Relaxed structures: BaSnNb2O8

Films of BaSnNb2O8 with (100) faces were cut to different thicknesses. Each has the bulk's composition, and bare surfaces. Indices refer to the conventional cell of the ordered crystal (C2/m). The in-plane lattice was held at the bulk's, and all atoms relaxed.

BaSnNb2O8 (C2/m), relaxed in PBEsol:
{"group": "C2/m", "cell": {"a": 8.987, "b": 5.991, "c": 7.678, "beta": 91.72}, "sites": [["Ba", "2a", 0, 0, 0], ["Nb", "4i", 0.1312, 0.5, 0.2903], ["O", "4i", 0.2064, 0.5, 0.078], ["O", "4i", 0.2238, 0, 0.537], ["O", "8j", 0.0164, 0.2368, 0.3051], ["Sn", "2c", 0, 0, 0.5]]}

BaSnNb2O8 (C2/m), relaxed in r2SCAN:
{"group": "C2/m", "cell": {"a": 8.955, "b": 5.999, "c": 7.74, "beta": 92.5}, "sites": [["Ba", "2a", 0, 0, 0], ["Nb", "4i", 0.1284, 0.5, 0.2907], ["O", "4i", 0.2003, 0.5, 0.0791], ["O", "4i", 0.2242, 0, 0.5374], ["O", "8j", 0.0142, 0.2365, 0.3075], ["Sn", "2c", 0, 0, 0.5]]}

BaSnNb2O8 (C2/m), relaxed in r2SCAN+rVV10:
{"group": "C2/m", "cell": {"a": 8.667, "b": 6.006, "c": 7.69, "beta": 94.22}, "sites": [["Ba", "2a", 0, 0, 0], ["Nb", "4i", 0.1183, 0.5, 0.2888], ["O", "4i", 0.1916, 0.5, 0.0772], ["O", "4i", 0.2326, 0, 0.5289], ["O", "8j", 0.0027, 0.2356, 0.305], ["Sn", "2c", 0, 0, 0.5]]}

The (100) surface of BaSnNb2O8 (C2/m), 4.5 Å film, relaxed in HSE06:
12
Lattice="7.7302 0 0 0 5.9751 0 0 0 17.0214" pbc="T T F"
O 2.434 2.988 7.391
O 1.083 0 7.568
O 4.899 1.234 7.624
O 4.899 4.741 7.624
Nb 2.736 0 8.043
Ba 0.136 2.988 8.511
Sn 4.001 2.988 8.511
Nb 5.266 0 8.979
O 3.103 1.234 9.397
O 3.103 4.741 9.397
O 6.919 0 9.453
O 5.569 2.988 9.631

The (100) surface of BaSnNb2O8 (C2/m), 4.5 Å film, relaxed in PBEsol:
12
Lattice="7.6781 0 0 0 5.9912 0 0 0 17.0214" pbc="T T F"
O 2.395 2.996 7.385
O 1.051 0 7.555
O 4.87 1.237 7.612
O 4.87 4.754 7.612
Nb 2.721 0 8.034
Ba 0.135 2.996 8.511
Sn 3.974 2.996 8.511
Nb 5.227 0 8.988
O 3.079 1.237 9.409
O 3.079 4.754 9.409
O 6.897 0 9.467
O 5.553 2.996 9.637

The (100) surface of BaSnNb2O8 (C2/m), 4.5 Å film, relaxed in r2SCAN:
12
Lattice="7.7392 0 0 0 5.996 0 0 0 17.0214" pbc="T T F"
O 2.45 2.998 7.36
O 1.057 0 7.553
O 4.938 1.252 7.636
O 4.938 4.744 7.636
Nb 2.724 0 8.033
Ba 0.136 2.998 8.511
Sn 4.006 2.998 8.511
Nb 5.288 0 8.988
O 3.074 1.252 9.386
O 3.074 4.744 9.386
O 6.954 0 9.469
O 5.561 2.998 9.661

The (100) surface of BaSnNb2O8 (C2/m), 4.5 Å film, relaxed in r2SCAN+rVV10:
12
Lattice="7.6896 0 0 0 6.0042 0 0 0 17.0214" pbc="T T F"
O 2.44 3.002 7.342
O 1.034 0 7.534
O 4.928 1.256 7.649
O 4.928 4.748 7.649
Nb 2.698 0 8.023
Ba 0.135 3.002 8.511
Sn 3.98 3.002 8.511
Nb 5.262 0 8.999
O 3.032 1.256 9.372
O 3.032 4.748 9.372
O 6.926 0 9.488
O 5.52 3.002 9.68

The (100) surface of BaSnNb2O8 (C2/m), 9.0 Å film, relaxed in HSE06:
24
Lattice="7.7302 0 0 0 5.9751 0 0 0 21.5126" pbc="T T F"
O 3.27 2.988 6.645
O 0.526 0 7.093
Nb 2.174 0 7.582
Sn 3.85 2.988 8.446
O 5.347 1.544 8.613
O 5.347 4.431 8.613
O 2.276 1.416 8.704
O 2.276 4.559 8.704
Ba 0.032 2.988 8.785
Nb 5.55 0 9.658
O 7.237 0 10.242
O 3.761 2.988 10.462
O 4.377 0 11.05
O 0.901 2.988 11.271
Nb 2.588 2.988 11.855
Ba 0.376 0 12.728
O 5.863 1.572 12.808
O 5.863 4.403 12.808
O 2.791 1.443 12.9
O 2.791 4.532 12.9
Sn 4.288 0 13.067
Nb 5.964 2.988 13.93
O 7.612 2.988 14.419
O 4.868 0 14.867

The (100) surface of BaSnNb2O8 (C2/m), 9.0 Å film, relaxed in PBEsol:
24
Lattice="7.6781 0 0 0 5.9912 0 0 0 21.5126" pbc="T T F"
O 2.963 2.996 6.796
O 0.419 0 7.339
Nb 2.1 0 7.784
Sn 3.772 2.996 8.529
O 5.288 1.557 8.564
O 5.288 4.434 8.564
Ba 0.029 2.996 8.81
O 2.227 1.417 8.916
O 2.227 4.574 8.916
Nb 5.5 0 9.612
O 7.181 0 10.244
O 3.827 2.996 10.557
O 4.256 0 10.956
O 0.902 2.996 11.269
Nb 2.584 2.996 11.901
O 5.856 1.578 12.596
O 5.856 4.413 12.596
Ba 0.376 0 12.703
O 2.795 1.439 12.949
O 2.795 4.552 12.949
Sn 4.311 0 12.983
Nb 5.983 2.996 13.728
O 7.664 2.996 14.174
O 5.121 0 14.716

The (100) surface of BaSnNb2O8 (C2/m), 9.0 Å film, relaxed in r2SCAN:
24
Lattice="7.7392 0 0 0 5.996 0 0 0 21.5126" pbc="T T F"
O 2.992 2.998 6.791
O 0.448 0 7.324
Nb 2.125 0 7.778
Sn 3.787 2.998 8.525
O 5.292 1.554 8.557
O 5.292 4.442 8.557
Ba 0.013 2.998 8.804
O 2.258 1.418 8.91
O 2.258 4.578 8.91
Nb 5.521 0 9.608
O 7.213 0 10.218
O 3.856 2.998 10.546
O 4.292 0 10.967
O 0.935 2.998 11.295
Nb 2.626 2.998 11.905
O 5.889 1.58 12.603
O 5.889 4.416 12.603
Ba 0.396 0 12.709
Sn 4.36 0 12.988
O 2.855 1.444 12.956
O 2.855 4.552 12.956
Nb 6.023 2.998 13.735
O 7.7 2.998 14.189
O 5.156 0 14.722

The (100) surface of BaSnNb2O8 (C2/m), 9.0 Å film, relaxed in r2SCAN+rVV10:
24
Lattice="7.6896 0 0 0 6.0042 0 0 0 21.5126" pbc="T T F"
O 2.799 3.002 6.905
O 0.411 0 7.429
Nb 2.088 0 7.896
O 5.223 1.555 8.535
O 5.223 4.449 8.535
Sn 3.726 3.002 8.577
Ba 0.011 3.002 8.807
O 2.226 1.412 9.032
O 2.226 4.592 9.032
Nb 5.476 0 9.585
O 7.159 0 10.21
O 3.872 3.002 10.589
O 4.224 0 10.924
O 0.936 3.002 11.303
Nb 2.62 3.002 11.927
O 5.869 1.59 12.481
O 5.869 4.414 12.481
Ba 0.395 0 12.706
Sn 4.369 0 12.936
O 2.873 1.447 12.977
O 2.873 4.557 12.977
Nb 6.008 3.002 13.617
O 7.684 3.002 14.083
O 5.296 0 14.607

The (100) surface of BaSnNb2O8 (C2/m), 13.5 Å film, relaxed in HSE06:
36
Lattice="7.7302 0 0 0 5.9751 0 0 0 26.0039" pbc="T T F"
O 3.314 2.988 6.619
O 0.536 0 7.073
Nb 2.191 0 7.548
Sn 3.879 2.988 8.425
O 5.384 1.555 8.605
O 5.384 4.42 8.605
O 2.298 1.416 8.663
Ba 0.045 2.988 8.696
O 2.298 4.559 8.663
Nb 5.577 0 9.647
O 7.221 0 10.312
O 3.719 2.988 10.44
O 4.372 0 11.01
O 0.807 2.988 11.204
Nb 2.49 2.988 11.785
O 2.659 1.428 12.819
O 2.659 4.547 12.819
Ba 0.272 0 13.002
Sn 4.137 0 13.002
O 5.615 1.428 13.185
O 5.615 4.547 13.185
Nb 5.784 2.988 14.219
O 7.467 2.988 14.8
O 3.902 0 14.994
O 4.556 2.988 15.564
O 1.053 0 15.692
Nb 2.697 0 16.357
O 5.976 1.416 17.341
Ba 0.499 2.988 17.307
O 5.976 4.559 17.341
O 2.89 1.555 17.399
O 2.89 4.42 17.399
Sn 4.395 2.988 17.579
Nb 6.083 0 18.456
O 0.008 0 18.93
O 4.96 2.988 19.385

The (100) surface of BaSnNb2O8 (C2/m), 13.5 Å film, relaxed in PBEsol:
36
Lattice="7.6781 0 0 0 5.9912 0 0 0 26.0039" pbc="T T F"
O 2.891 2.996 6.892
O 0.398 0 7.45
Nb 2.088 0 7.887
O 5.291 1.565 8.602
Sn 3.775 2.996 8.593
O 5.291 4.426 8.602
Ba 0.03 2.996 8.767
O 2.222 1.415 9.013
O 2.222 4.576 9.013
Nb 5.504 0 9.654
O 7.137 0 10.373
O 3.801 2.996 10.616
O 4.254 0 10.985
O 0.767 2.996 11.264
Nb 2.456 2.996 11.87
O 2.61 1.425 12.899
O 2.61 4.567 12.899
Ba 0.27 0 13.002
Sn 4.109 0 13.002
O 5.608 1.425 13.105
O 5.608 4.567 13.105
Nb 5.763 2.996 14.134
O 7.452 2.996 14.74
O 3.965 0 15.019
O 4.418 2.996 15.388
O 1.082 0 15.631
Nb 2.715 0 16.35
O 5.997 1.415 16.991
O 5.997 4.576 16.991
Ba 0.51 2.996 17.236
O 2.928 1.565 17.402
Sn 4.443 2.996 17.411
O 2.928 4.426 17.402
Nb 6.13 0 18.117
O 0.142 0 18.554
O 5.328 2.996 19.111

The (100) surface of BaSnNb2O8 (C2/m), 13.5 Å film, relaxed in r2SCAN:
36
Lattice="7.7392 0 0 0 5.996 0 0 0 26.0039" pbc="T T F"
O 2.929 2.998 6.866
O 0.41 0 7.415
Nb 2.096 0 7.858
O 5.281 1.563 8.594
Sn 3.773 2.998 8.58
O 5.281 4.433 8.594
Ba 7.733 2.998 8.762
O 2.237 1.417 8.983
O 2.237 4.579 8.983
Nb 5.512 0 9.646
O 7.16 0 10.332
O 3.802 2.998 10.599
O 4.278 0 10.993
O 0.78 2.998 11.289
Nb 2.477 2.998 11.877
O 2.651 1.426 12.904
O 2.651 4.57 12.904
Ba 0.272 0 13.002
Sn 4.142 0 13.002
O 5.633 1.426 13.1
O 5.633 4.57 13.1
Nb 5.807 2.998 14.127
O 7.503 2.998 14.715
O 4.006 0 15.011
O 4.482 2.998 15.405
O 1.124 0 15.672
Nb 2.772 0 16.358
O 6.047 1.417 17.021
O 6.047 4.579 17.021
Ba 0.551 2.998 17.242
O 3.002 1.563 17.41
Sn 4.51 2.998 17.424
O 3.002 4.433 17.41
Nb 6.188 0 18.146
O 0.135 0 18.588
O 5.355 2.998 19.138
